Crystal record: Ir4CdAlB4 (C2/m)

Ir4CdAlB4 was derived from Ir4ZnAlB4 (C2/m; itself made from Ir2ZnB2 by substitution) by replacing Zn by Cd.

Method
We optimised the atoms and lattice with plane-wave PBEsol, keeping the symmetry. For comparison we relaxed it with the machine-learned potential PET-MAD-S 1.6.

Computing times, on virtual CPUs of a shared Intel Xeon (Granite Rapids) server
Method | k-points | One run
PBEsol | 10×5×10 | 2.1 min on 1 CPU
r2SCAN | 10×5×10 | 3.6 min on 1 CPU
PET-MAD-S 1.6 | n/a | under 1 s on 1 CPU
One run is the wall time to compute the 10-atom cell from scratch, at fixed geometry with those k-points, plus any analysis of its bands, orbitals and charges, which differs between methods.

The density of states is a broadened average over interpolated bands, and can be 20% or more from the value at the Fermi level itself.

Properties
Method | Formation energy (eV/atom) | Volume per atom (Å³) | Bulk modulus (GPa) | Density of states at E_F (states/eV per atom)
PBEsol | −0.288 | 11.68 | n/a | 0.24
PET-MAD-S 1.6 | −0.337 | 11.88 | 191 | n/a

It has no band gap in PBEsol, and the states at the Fermi level are mainly Ir d.

Stability
At 0 K, PET-MAD-S 1.6 finds no imaginary vibration in a supercell of 20 atoms.

Structure
The crystal is monoclinic (C2/m). Its primitive cell in extended XYZ format, in Å:
10
Lattice="0 2.9198 0 -1.4615 0 6.1972 6.4785 -1.4599 -0.1059" pbc="T T T"
B 1.956 0 5.393
B 2.216 1.46 3.811
B 2.801 0 2.28
B 3.061 1.46 0.698
Al 0 0 0
Cd -0.731 0 3.099
Ir 0.426 1.46 5.111
Ir 3.734 0 4.247
Ir 1.283 1.46 1.844
Ir 4.591 0 0.98